Relaxed structures from a DFT study of Ru on Al's site in Al2O3 (R-3c)

They can include metastable forms and reference structures, such as a clean host or a free molecule. Learned potentials proposed many of the starting structures, and made any amorphous part.

A periodic cell (Al75O114Ru, charge -2, atomic moments summing to 1 μB), relaxed in r2SCAN:
190
Lattice="7.1392 9.6176 4.3319 11.8987 -1.3739 -4.3319 -4.7595 10.9915 -4.3319" pbc="T T T"
O 7.961 7.931 -7.669
O 5.273 9.748 -7.664
O 8.257 11.258 -7.671
Ru 7.13 9.591 -6.694
Al 4.806 10.952 -6.275
Al 9.462 10.959 -6.283
Al 7.128 6.966 -6.246
O 8.794 4.222 -5.409
O 6.21 5.474 -5.42
O 10.982 5.49 -5.418
O 4.004 6.74 -5.391
O 8.805 6.748 -5.408
O 11.192 8.342 -5.401
O 1.645 8.351 -5.417
O 3.826 9.603 -5.405
O 1.646 10.879 -5.409
O 11.179 10.877 -5.421
O 4.031 12.477 -5.422
O 8.8 12.487 -5.405
O 10.989 13.747 -5.404
O 6.225 13.752 -5.404
O 8.797 15.005 -5.415
O 8.732 9.629 -5.274
O 6.314 10.965 -5.269
O 6.364 8.108 -5.089
Al 7.138 4.128 -4.583
Al 11.902 4.127 -4.572
Al 0.002 8.241 -4.571
Al 2.397 12.359 -4.58
Al 11.893 12.356 -4.583
Al 9.521 16.481 -4.571
Al 4.712 8.221 -4.515
Al 9.544 8.222 -4.539
Al 7.149 12.372 -4.548
Al 11.901 1.387 -4.091
Al 4.766 5.491 -4.084
Al 9.516 5.49 -4.098
Al -2.367 9.63 -4.093
Al 2.375 9.623 -4.094
Al 7.124 9.578 -4.148
Al 11.898 9.619 -4.094
Al 4.767 13.73 -4.095
Al 9.527 13.734 -4.097
Al 11.9 17.845 -4.088
O 10.248 1.272 -3.255
O 7.869 2.868 -3.253
O 12.632 2.902 -3.259
O 5.687 4.111 -3.25
O 12.631 5.398 -3.251
O 0.737 6.976 -3.251
O -1.432 8.232 -3.258
O -1.628 11.105 -3.256
O 12.633 11.099 -3.252
O 0.947 12.36 -3.254
O 3.117 13.626 -3.251
O 12.622 13.612 -3.252
O 15.006 15.146 -3.253
O 5.496 15.221 -3.252
O 8.056 16.478 -3.251
O 10.226 17.731 -3.255
O 8.002 0.036 -3.245
O 10.438 4.124 -3.247
O 3.103 5.383 -3.249
O 7.865 5.389 -3.247
O 10.259 6.964 -3.241
O 3.279 8.245 -3.234
O 8.09 8.24 -3.192
O 12.824 8.241 -3.247
O 0.733 9.509 -3.247
O 5.473 9.492 -3.194
O 10.291 9.49 -3.198
O 3.119 11.099 -3.246
O 7.861 11.098 -3.223
O 5.676 12.396 -3.199
O 10.44 12.354 -3.248
O 7.878 13.629 -3.243
O -1.535 13.681 -3.245
O 10.252 15.215 -3.244
O 12.812 16.475 -3.242
O 5.424 6.917 -3.128
Al 4.762 2.75 -2.408
Al 9.522 2.735 -2.404
Al 14.291 2.723 -2.419
Al -2.402 6.878 -2.416
Al 2.378 6.869 -2.398
Al 7.13 6.876 -2.406
Al 11.9 6.868 -2.403
Al -0.005 11.002 -2.402
Al 4.771 10.986 -2.401
Al 9.512 10.976 -2.412
Al 14.278 10.985 -2.406
Al 2.393 15.111 -2.404
Al 7.144 15.105 -2.406
Al 11.915 15.109 -2.395
Al 9.533 19.24 -2.413
Al 4.764 0 -1.928
Al 2.396 4.139 -1.946
Al 7.147 4.125 -1.93
Al 11.908 4.119 -1.93
Al -0.001 8.241 -1.929
Al 4.767 8.239 -1.896
Al 9.516 8.241 -1.91
Al 14.27 8.241 -1.936
Al 2.387 12.359 -1.93
Al 7.141 12.353 -1.919
Al 11.895 12.36 -1.931
Al 16.663 12.363 -1.926
Al 0.007 16.485 -1.924
Al 4.77 16.475 -1.937
Al 9.519 16.483 -1.929
O 1.483 2.785 -1.161
O 4.049 1.495 -1.096
O 6.232 2.748 -1.085
O -0.725 4.02 -1.086
O 4.052 4.027 -1.102
O 8.795 4.01 -1.085
O 1.654 5.614 -1.088
O 6.427 5.598 -1.063
O 11.177 5.602 -1.085
O 15.928 5.6 -1.083
O 3.824 6.874 -1.056
O 8.606 6.861 -1.067
O 13.355 6.865 -1.085
O 1.647 8.132 -1.083
O 6.417 8.129 -1.054
O 11.174 8.123 -1.074
O 15.902 8.128 -1.133
O 4.028 9.725 -1.063
O 8.797 9.729 -1.061
O 13.539 9.728 -1.094
O 1.467 10.99 -1.083
O 6.218 10.99 -1.061
O 10.98 10.991 -1.079
O 15.732 10.99 -1.089
O 4.03 12.248 -1.075
O 13.549 12.25 -1.085
O 8.793 12.252 -1.078
O 1.655 13.843 -1.085
O 6.416 13.85 -1.078
O 11.166 13.839 -1.084
O 3.848 15.094 -1.096
O 8.597 15.111 -1.09
O 1.658 16.364 -1.087
O 6.417 16.369 -1.087
O 4.055 17.946 -1.134
O 6.23 19.232 -1.088
Al 2.401 1.429 -0.254
Al 4.768 5.5 -0.238
Al 9.528 5.49 -0.243
Al 2.377 9.614 -0.24
Al 7.145 9.616 -0.218
Al 11.899 9.615 -0.241
Al 16.637 9.604 -0.249
Al 4.765 13.733 -0.239
Al 9.518 13.739 -0.248
Al 2.413 17.832 -0.238
Al 4.803 2.759 0.24
Al 2.383 6.866 0.245
Al 7.149 6.866 0.248
Al 11.905 6.866 0.24
Al 4.762 10.987 0.249
Al 9.524 10.991 0.241
Al 14.27 11.002 0.241
Al 2.377 15.091 0.243
Al 7.138 15.114 0.237
O 5.516 4.246 1.08
O 3.31 5.496 1.087
O 8.072 5.486 1.079
O 5.492 6.761 1.088
O 10.262 6.753 1.072
O 3.105 8.349 1.077
O 7.873 8.352 1.092
O 12.631 8.353 1.083
O 5.686 9.619 1.094
O 10.446 9.613 1.084
O 3.104 10.881 1.077
O 7.875 10.877 1.085
O 12.62 10.883 1.078
O 5.496 12.476 1.086
O 10.261 12.481 1.066
O 3.306 13.72 1.079
O 8.06 13.748 1.061
O 5.489 15 1.082
Al 4.759 8.249 1.933
Al 9.522 8.233 1.931
Al 7.159 12.369 1.926
Al 7.147 9.616 2.449
O 8.812 9.514 3.246
O 6.415 11.115 3.248
O 6.216 8.229 3.25

A periodic cell (Al75O114Ru, atomic moments summing to 1 μB), relaxed in r2SCAN:
190
Lattice="7.1392 9.6176 4.3319 11.8987 -1.3739 -4.3319 -4.7595 10.9915 -4.3319" pbc="T T T"
O 7.932 8.014 -7.625
O 5.355 9.732 -7.624
O 8.132 11.106 -7.625
Ru 7.14 9.616 -6.702
Al 7.144 6.845 -6.265
Al 4.735 11.001 -6.265
Al 9.538 11.009 -6.266
O 8.79 4.231 -5.414
O 6.214 5.486 -5.415
O 10.978 5.497 -5.416
O 4.024 6.755 -5.411
O 8.793 6.757 -5.413
O 1.652 8.354 -5.416
O 11.176 8.351 -5.411
O 3.835 9.615 -5.413
O 1.649 10.881 -5.413
O 11.179 10.883 -5.414
O 4.023 12.485 -5.414
O 8.789 12.481 -5.413
O 6.217 13.747 -5.411
O 10.978 13.741 -5.414
O 8.788 15.002 -5.416
O 6.397 8.287 -5.341
O 8.662 9.64 -5.342
O 6.358 10.926 -5.341
Al 7.139 4.12 -4.572
Al 11.9 4.131 -4.575
Al 0.007 8.238 -4.575
Al 4.732 8.236 -4.552
Al 9.538 8.225 -4.553
Al 2.378 12.367 -4.572
Al 7.146 12.393 -4.553
Al 11.9 12.367 -4.572
Al 9.511 16.485 -4.575
Al 11.889 1.402 -4.105
Al 4.759 5.493 -4.09
Al 9.516 5.49 -4.092
Al -2.35 9.612 -4.106
Al 2.376 9.623 -4.092
Al 11.9 9.619 -4.09
Al 4.757 13.741 -4.09
Al 9.525 13.74 -4.092
Al 11.879 17.838 -4.106
Al 7.138 9.618 -4.026
O 7.867 2.863 -3.25
O 12.628 2.878 -3.255
O 10.439 4.123 -3.25
O 12.627 5.391 -3.251
O 0.735 6.979 -3.251
O -1.442 8.234 -3.255
O 0.73 9.508 -3.25
O 12.625 13.625 -3.25
O 10.248 15.223 -3.25
O 8.056 16.484 -3.251
O 10.231 17.742 -3.255
O 8.029 0.018 -3.245
O 10.246 1.262 -3.244
O 5.682 4.122 -3.249
O 3.109 5.387 -3.249
O 7.866 5.386 -3.248
O 5.479 6.975 -3.233
O 10.247 6.975 -3.245
O 3.296 8.248 -3.245
O 8.065 8.24 -3.229
O 12.819 8.243 -3.249
O 5.482 9.505 -3.229
O 10.257 9.501 -3.233
O -1.65 11.105 -3.244
O 3.111 11.104 -3.248
O 7.869 11.109 -3.229
O 12.627 11.104 -3.249
O 0.925 12.365 -3.25
O 5.681 12.377 -3.233
O 10.44 12.364 -3.248
O -1.619 13.647 -3.245
O 3.108 13.628 -3.249
O 7.874 13.631 -3.245
O 5.49 15.224 -3.249
O 15.007 15.188 -3.246
O 12.821 16.486 -3.244
Al 4.759 2.751 -2.407
Al 9.518 2.75 -2.406
Al 14.279 2.754 -2.411
Al -2.376 6.866 -2.411
Al 2.38 6.87 -2.405
Al 7.135 6.865 -2.398
Al 11.898 6.87 -2.405
Al 0.002 10.992 -2.406
Al 4.756 10.998 -2.398
Al 9.525 10.991 -2.398
Al 14.276 10.989 -2.407
Al 2.383 15.113 -2.407
Al 7.139 15.113 -2.406
Al 11.898 15.111 -2.406
Al 9.514 19.233 -2.411
Al 4.76 0.002 -1.927
Al 2.383 4.129 -1.932
Al 7.139 4.123 -1.925
Al 11.898 4.125 -1.93
Al 0.003 8.243 -1.93
Al 4.757 8.244 -1.912
Al 9.519 8.242 -1.912
Al 14.271 8.243 -1.932
Al 2.38 12.365 -1.925
Al 7.14 12.367 -1.912
Al 11.898 12.366 -1.925
Al 16.656 12.366 -1.927
Al 0.001 16.486 -1.927
Al 4.764 16.481 -1.932
Al 9.516 16.485 -1.93
O 4.036 1.489 -1.085
O 1.463 2.763 -1.105
O 6.218 2.75 -1.082
O -0.731 4.018 -1.085
O 4.034 4.016 -1.087
O 8.789 4.012 -1.083
O 1.651 5.612 -1.086
O 6.411 5.607 -1.08
O 11.168 5.607 -1.086
O 15.924 5.603 -1.085
O 3.836 6.871 -1.08
O 8.597 6.868 -1.078
O 13.352 6.868 -1.086
O 1.651 8.134 -1.086
O 6.41 8.133 -1.076
O 11.169 8.131 -1.08
O 15.914 8.13 -1.104
O 4.028 9.73 -1.077
O 8.79 9.729 -1.076
O 13.543 9.73 -1.087
O 1.459 10.992 -1.083
O 6.217 10.992 -1.076
O 10.977 10.992 -1.081
O 15.73 10.995 -1.085
O 4.029 12.254 -1.08
O 8.792 12.255 -1.078
O 13.547 12.254 -1.082
O 1.652 13.849 -1.082
O 11.169 13.849 -1.083
O 6.412 13.851 -1.08
O 3.84 15.108 -1.087
O 8.598 15.113 -1.086
O 1.651 16.369 -1.085
O 6.414 16.373 -1.086
O 4.041 17.96 -1.104
O 6.224 19.233 -1.086
Al 2.39 1.391 -0.253
Al 16.638 9.618 -0.253
Al 2.39 17.844 -0.253
Al 4.76 5.498 -0.241
Al 9.52 5.494 -0.241
Al 2.377 9.618 -0.241
Al 7.139 9.618 -0.232
Al 11.897 9.617 -0.24
Al 4.761 13.738 -0.241
Al 9.519 13.741 -0.241
Al 4.771 2.754 0.24
Al 2.379 6.872 0.239
Al 7.14 6.868 0.245
Al 11.898 6.868 0.239
Al 4.757 10.991 0.245
Al 9.52 10.993 0.245
Al 14.267 10.999 0.24
Al 2.379 15.1 0.24
Al 7.141 15.113 0.239
O 5.494 4.239 1.082
O 3.303 5.5 1.082
O 8.062 5.492 1.08
O 5.488 6.761 1.085
O 10.251 6.756 1.076
O 3.105 8.354 1.077
O 7.867 8.354 1.086
O 12.624 8.354 1.082
O 5.681 9.619 1.086
O 10.439 9.616 1.085
O 3.105 10.881 1.08
O 7.869 10.88 1.086
O 12.62 10.883 1.082
O 5.491 12.476 1.085
O 10.251 12.48 1.08
O 3.303 13.732 1.082
O 8.061 13.743 1.077
O 5.491 14.999 1.082
Al 4.755 8.247 1.922
Al 9.518 8.238 1.922
Al 7.144 12.368 1.922
Al 7.139 9.618 2.415
O 6.216 8.241 3.255
O 8.793 9.506 3.255
O 6.409 11.105 3.255

A periodic cell (Al75O114Ru, charge +2, atomic moments summing to 2.8 μB), relaxed in r2SCAN:
190
Lattice="7.1392 9.6176 4.3319 11.8987 -1.3739 -4.3319 -4.7595 10.9915 -4.3319" pbc="T T T"
O 7.906 8.131 -7.592
O 5.47 9.697 -7.592
O 8.043 11.024 -7.592
Ru 7.14 9.617 -6.679
Al 7.138 6.769 -6.256
Al 4.673 11.044 -6.255
Al 9.608 11.04 -6.256
O 8.785 4.245 -5.423
O 6.21 5.472 -5.41
O 10.971 5.506 -5.421
O 4.036 6.757 -5.421
O 8.782 6.775 -5.429
O 6.423 8.307 -5.387
O 1.664 8.355 -5.421
O 11.169 8.359 -5.421
O 3.858 9.616 -5.429
O 8.633 9.652 -5.388
O 1.664 10.879 -5.423
O 6.363 10.893 -5.387
O 11.195 10.884 -5.41
O 4.015 12.496 -5.41
O 8.78 12.46 -5.429
O 6.215 13.735 -5.421
O 10.97 13.728 -5.423
O 8.785 14.991 -5.421
Al 7.14 4.107 -4.564
Al 11.9 4.14 -4.582
Al 0.016 8.234 -4.582
Al 2.367 12.373 -4.564
Al 11.912 12.373 -4.564
Al 9.504 16.479 -4.582
Al 4.709 8.231 -4.542
Al 9.556 8.206 -4.542
Al 7.155 12.416 -4.542
Al 11.861 1.428 -4.138
Al 4.756 5.485 -4.086
Al 9.515 5.482 -4.092
Al -2.313 9.623 -4.138
Al 2.37 9.628 -4.092
Al 11.91 9.619 -4.086
Al 4.753 13.748 -4.086
Al 9.534 13.742 -4.092
Al 11.872 17.801 -4.138
Al 7.139 9.617 -3.939
O 8.067 -0.01 -3.26
O 7.87 2.854 -3.252
O 12.62 2.857 -3.258
O 10.441 4.117 -3.257
O 3.109 5.386 -3.252
O 7.867 5.383 -3.254
O 12.625 5.382 -3.255
O 0.729 6.984 -3.255
O 5.489 6.987 -3.258
O 10.245 6.972 -3.25
O 12.819 8.242 -3.251
O -1.455 8.252 -3.258
O 3.297 8.251 -3.25
O 0.726 9.509 -3.257
O 10.243 9.503 -3.258
O 3.109 11.105 -3.254
O 0.917 12.367 -3.252
O 5.688 12.362 -3.258
O 10.444 12.365 -3.254
O -1.662 13.628 -3.26
O 7.878 13.629 -3.25
O 12.632 13.631 -3.252
O 5.491 15.224 -3.252
O 10.253 15.226 -3.257
O 15.014 15.234 -3.26
O 8.065 16.485 -3.255
O 10.254 17.743 -3.258
O 10.24 1.242 -3.243
O 5.683 4.12 -3.247
O 8.065 8.233 -3.245
O 5.478 9.508 -3.245
O -1.663 11.12 -3.243
O 7.876 11.111 -3.245
O 12.629 11.105 -3.247
O 3.107 13.627 -3.247
O 12.843 16.489 -3.243
Al 4.762 2.75 -2.413
Al 9.515 2.764 -2.406
Al 14.269 2.764 -2.417
Al -2.359 6.87 -2.417
Al 2.376 6.868 -2.409
Al 7.135 6.853 -2.396
Al 11.903 6.867 -2.409
Al 0.017 10.987 -2.406
Al 4.748 11.004 -2.395
Al 9.536 10.995 -2.395
Al 14.276 10.992 -2.413
Al 2.381 15.111 -2.413
Al 7.141 15.117 -2.409
Al 11.887 15.101 -2.406
Al 9.51 19.218 -2.417
Al 4.775 0 -1.942
Al 2.38 4.127 -1.932
Al 7.138 4.12 -1.922
Al 11.894 4.126 -1.932
Al 0.007 8.246 -1.932
Al 4.754 8.24 -1.904
Al 9.526 8.239 -1.904
Al 14.274 8.241 -1.932
Al 2.38 12.368 -1.922
Al 7.14 12.372 -1.904
Al 11.902 12.364 -1.922
Al 16.651 12.378 -1.942
Al -0.007 16.474 -1.942
Al 4.765 16.484 -1.932
Al 9.519 16.48 -1.932
O 4.047 1.483 -1.092
O 1.449 2.745 -1.083
O 6.217 2.75 -1.083
O -0.737 4.019 -1.092
O 4.027 4.006 -1.083
O 8.791 4.013 -1.085
O 1.648 5.609 -1.089
O 6.408 5.607 -1.086
O 11.169 5.607 -1.088
O 15.926 5.595 -1.092
O 3.836 6.867 -1.086
O 8.596 6.869 -1.083
O 13.358 6.865 -1.089
O 1.652 8.133 -1.088
O 6.412 8.134 -1.087
O 11.173 8.131 -1.086
O 15.937 8.125 -1.083
O 4.032 9.731 -1.082
O 8.788 9.728 -1.087
O 13.556 9.727 -1.083
O 1.461 10.989 -1.086
O 6.22 10.989 -1.087
O 10.978 10.989 -1.086
O 15.731 11.006 -1.092
O 4.032 12.256 -1.086
O 8.792 12.252 -1.082
O 13.549 12.252 -1.083
O 11.167 13.849 -1.085
O 1.654 13.85 -1.083
O 6.41 13.854 -1.086
O 3.837 15.119 -1.084
O 8.598 15.112 -1.088
O 1.641 16.363 -1.092
O 6.414 16.378 -1.089
O 4.033 17.982 -1.083
O 6.23 19.238 -1.092
Al 2.418 1.387 -0.291
Al 16.628 9.643 -0.291
Al 2.373 17.821 -0.291
Al 4.757 5.494 -0.248
Al 9.52 5.496 -0.243
Al 2.38 9.616 -0.243
Al 7.14 9.617 -0.239
Al 11.902 9.615 -0.248
Al 4.76 13.743 -0.248
Al 9.519 13.74 -0.243
Al 4.77 2.756 0.233
Al 2.378 6.871 0.235
Al 7.141 6.866 0.242
Al 11.899 6.867 0.235
Al 4.757 10.992 0.242
Al 9.522 10.993 0.242
Al 14.266 10.996 0.233
Al 2.383 15.1 0.233
Al 7.142 15.114 0.235
O 5.487 4.233 1.079
O 3.299 5.496 1.076
O 8.062 5.497 1.085
O 5.49 6.757 1.081
O 10.25 6.757 1.079
O 3.108 8.354 1.079
O 7.867 8.356 1.086
O 12.629 8.352 1.076
O 5.684 9.618 1.086
O 10.442 9.618 1.081
O 3.11 10.878 1.085
O 7.869 10.878 1.086
O 12.629 10.878 1.08
O 5.488 12.476 1.081
O 10.247 12.476 1.085
O 3.303 13.741 1.08
O 8.062 13.741 1.079
O 5.491 15.004 1.076
Al 4.756 8.241 1.9
Al 9.523 8.241 1.9
Al 7.14 12.37 1.9
Al 7.14 9.617 2.4
O 6.225 8.238 3.262
O 8.792 9.515 3.263
O 6.403 11.099 3.262

A periodic cell (Al75O114Ru, charge -5), relaxed in r2SCAN:
190
Lattice="7.1392 9.6176 4.3319 11.8987 -1.3739 -4.3319 -4.7595 10.9915 -4.3319" pbc="T T T"
O 5.264 9.754 -7.655
O 8.195 11.202 -7.617
Ru 7.197 8.938 -7.353
O 8.836 8.052 -6.657
Al 4.861 10.939 -6.263
Al 9.419 10.974 -6.263
Al 7.211 6.9 -6.179
O 8.806 4.123 -5.393
O 6.202 5.477 -5.42
O 11.009 5.462 -5.414
O 4.01 6.748 -5.406
O 11.181 8.339 -5.427
O 1.647 8.357 -5.424
O 3.829 9.608 -5.421
O 1.648 10.886 -5.419
O 11.181 10.895 -5.436
O 4.03 12.472 -5.422
O 8.788 12.537 -5.411
O 6.213 13.75 -5.403
O 10.985 13.769 -5.406
O 8.774 15.018 -5.423
O 6.339 10.956 -5.286
O 8.747 6.474 -5.191
O 6.409 8.262 -5.204
O 8.718 9.86 -5.1
Al 9.385 8.216 -4.898
Al 7.155 4.119 -4.58
Al 11.912 4.107 -4.58
Al -0.012 8.254 -4.59
Al 2.396 12.362 -4.586
Al 11.888 12.36 -4.59
Al 9.495 16.49 -4.583
Al 4.764 8.238 -4.546
Al 7.129 12.368 -4.546
Al 7.14 9.653 -4.202
Al 11.9 1.386 -4.073
Al 4.771 5.495 -4.102
Al 2.386 9.619 -4.107
Al 11.842 9.605 -4.098
Al 4.759 13.75 -4.086
Al 9.492 13.736 -4.1
Al 11.895 17.802 -4.108
Al 9.542 5.461 -3.985
Al -2.448 9.646 -3.967
O 12.552 16.248 -3.456
O 7.996 0.035 -3.263
O 12.631 2.899 -3.256
O 5.677 4.107 -3.264
O 3.115 5.383 -3.262
O 12.627 5.39 -3.253
O 0.783 6.959 -3.264
O -1.351 8.133 -3.293
O 3.295 8.242 -3.262
O 8.082 8.23 -3.266
O 12.812 8.243 -3.267
O 0.75 9.517 -3.254
O 3.114 11.115 -3.266
O 12.623 11.091 -3.264
O -1.567 11.196 -3.3
O 0.954 12.381 -3.264
O 10.431 12.36 -3.266
O -1.564 13.713 -3.266
O 7.844 13.657 -3.252
O 8.032 16.498 -3.252
O 10.209 17.734 -3.264
O 10.242 1.268 -3.245
O 7.862 2.842 -3.244
O 10.446 4.09 -3.22
O 7.853 5.332 -3.193
O 5.458 6.942 -3.197
O 10.285 6.938 -3.214
O 5.471 9.506 -3.22
O 10.322 9.522 -3.153
O 7.817 11.158 -3.188
O 5.646 12.421 -3.2
O 3.11 13.645 -3.248
O 12.62 13.577 -3.245
O 5.478 15.236 -3.245
O 10.166 15.194 -3.225
O 15.015 15.194 -3.211
Al 9.507 2.711 -2.386
Al 14.29 2.748 -2.415
Al 4.758 2.751 -2.417
Al -2.381 6.854 -2.356
Al 2.401 6.872 -2.413
Al 7.149 6.894 -2.413
Al 11.892 6.875 -2.402
Al -0.001 11.018 -2.415
Al 4.773 10.994 -2.416
Al 9.486 10.97 -2.431
Al 14.266 10.992 -2.427
Al 2.381 15.135 -2.399
Al 7.123 15.121 -2.403
Al 11.851 15.061 -2.412
Al 9.534 19.247 -2.423
Al 2.381 4.129 -1.953
Al 0.005 8.224 -1.956
Al 14.254 8.245 -1.957
Al 9.518 8.254 -2.015
Al 4.746 -0.002 -1.935
Al 7.142 4.13 -1.924
Al 11.896 4.118 -1.924
Al 4.783 8.267 -1.916
Al 11.887 12.344 -1.945
Al 16.679 12.329 -1.928
Al 2.378 12.374 -1.938
Al 7.129 12.356 -1.904
Al 0.001 16.53 -1.919
Al 4.749 16.531 -1.913
Al 9.509 16.489 -1.938
O 15.82 5.612 -1.167
O 4.079 1.529 -1.104
O 1.477 2.788 -1.128
O 6.242 2.76 -1.083
O -0.721 3.996 -1.076
O 4.049 4.039 -1.116
O 8.791 4.004 -1.072
O 1.661 5.611 -1.091
O 6.411 5.596 -1.077
O 11.17 5.591 -1.068
O 8.609 6.847 -1.119
O 3.828 6.883 -1.091
O 13.334 6.876 -1.095
O 1.642 8.13 -1.101
O 6.417 8.128 -1.088
O 11.169 8.119 -1.074
O 15.871 8.149 -1.147
O 3.973 9.745 -1.136
O 8.792 9.735 -1.098
O 13.523 9.732 -1.109
O 1.449 10.999 -1.103
O 6.184 11.008 -1.087
O 10.986 11.014 -1.073
O 15.717 10.974 -1.102
O 13.543 12.249 -1.092
O 4.008 12.273 -1.081
O 8.811 12.294 -1.124
O 11.16 13.838 -1.093
O 1.651 13.852 -1.092
O 6.406 13.857 -1.068
O 3.847 15.122 -1.082
O 8.59 15.119 -1.084
O 1.67 16.365 -1.102
O 6.417 16.368 -1.096
O 4.033 17.994 -1.068
O 6.239 19.239 -1.095
Al 2.358 9.626 -0.264
Al 11.88 9.616 -0.254
Al 2.431 1.45 -0.226
Al 4.763 5.512 -0.244
Al 9.513 5.511 -0.235
Al 16.594 9.597 -0.247
Al 4.754 13.746 -0.232
Al 9.508 13.737 -0.249
Al 7.139 9.624 -0.073
Al 2.287 17.919 -0.13
Al 4.798 2.773 0.231
Al 2.373 6.872 0.23
Al 7.144 6.889 0.226
Al 11.88 6.884 0.24
Al 4.746 10.994 0.208
Al 9.513 10.99 0.206
Al 14.256 10.999 0.229
Al 2.371 15.134 0.242
Al 7.14 15.116 0.247
O 5.577 9.619 0.949
O 5.459 6.745 1.032
O 7.912 8.303 1.01
O 3.073 8.367 1.035
O 10.478 9.622 1.039
O 3.077 10.897 1.048
O 7.891 10.973 0.951
O 5.505 4.245 1.076
O 3.291 5.497 1.058
O 8.064 5.497 1.077
O 10.246 6.767 1.086
O 12.639 8.357 1.073
O 12.628 10.891 1.075
O 5.478 12.472 1.091
O 10.26 12.489 1.064
O 3.292 13.735 1.068
O 8.058 13.749 1.076
O 5.492 14.988 1.091
Al 4.755 8.303 1.838
Al 9.473 8.294 1.922
Al 7.167 12.277 1.91
O 6.068 8.137 3.066
O 8.958 9.672 3.072
O 6.399 11.107 3.274
Al 7.229 9.474 3.421
